Relaxed structures: Ga5P3As2

In Ga5P3As2, one Ga atom in 15 (site 2 of 5) was replaced by Si or Pb. All runs used one cell of 30 atoms, in which the atoms and the lattice relaxed.

Si substituting for Ga (site 2 of 5) in Ga5P3As2 (R3m), 1 in 15, relaxed in PBE:
30
Lattice="-5.9663 -3.4447 -0.0036 0.0056 6.8796 0.0018 1.9816 1.1441 -16.0676" pbc="T T T"
As -2.042 1.172 -13.65
As -3.976 4.522 -13.65
As 0.047 4.611 -13.65
Ga -1.996 -1.152 -12.781
Si -3.983 2.285 -12.812
Ga -0.006 2.289 -12.78
P -3.974 2.29 -10.517
P -1.991 -1.149 -10.424
P 0 2.292 -10.422
Ga -3.98 -0.012 -9.71
Ga -0.01 0.001 -9.708
Ga -1.981 3.441 -9.705
As -3.978 0.009 -7.228
As -1.994 3.433 -7.224
As 0.015 6.871 -7.225
Ga -3.98 -2.291 -6.363
Ga -1.983 1.14 -6.361
Ga -0.005 4.581 -6.348
P -3.978 -2.294 -3.978
P -1.985 1.143 -3.977
P 0 4.584 -3.961
Ga -1.996 -1.147 -3.217
Ga -3.972 2.291 -3.225
Ga 0 2.287 -3.216
P -2.002 -1.143 -0.818
P -3.964 2.295 -0.824
P 0 2.279 -0.816
Ga -3.999 0.007 -0.102
Ga -1.971 3.446 -0.101
Ga 0.003 6.854 -0.099

Pb substituting for Ga (site 2 of 5) in Ga5P3As2 (R3m), 1 in 15, relaxed in PBE:
30
Lattice="-6.0029 -3.4658 -0.0005 -0.0003 6.9322 0.0002 2 1.1547 -16.3557" pbc="T T T"
As -4.005 -2.08 -14.031
As -1.803 1.038 -14.031
As -0.203 4.504 -14.036
Pb -4.006 2.309 -13.051
Ga -0.002 2.311 -13.006
Ga -2.003 5.775 -13.006
P 0.001 2.313 -10.601
P -1.999 5.776 -10.601
P -4.001 2.312 -10.363
Ga -3.999 -0.028 -9.779
Ga -0.023 0.017 -9.779
Ga -1.977 3.48 -9.778
As -3.999 -0.018 -7.295
As -0.014 0.012 -7.295
As -1.99 3.473 -7.295
Ga 0.008 4.626 -6.452
Ga -2.009 1.16 -6.432
Ga -4.002 4.613 -6.432
P 0.003 4.623 -4.069
P -2.007 1.158 -4.042
P -4.003 4.615 -4.042
Ga -4.013 2.304 -3.294
Ga -0.001 2.321 -3.308
Ga -1.993 5.771 -3.308
P -4.019 2.301 -0.895
P 0 2.33 -0.904
P -1.984 5.767 -0.904
Ga -3.977 -0.015 -0.169
Ga -0.001 0.03 -0.169
Ga -2.025 3.453 -0.171
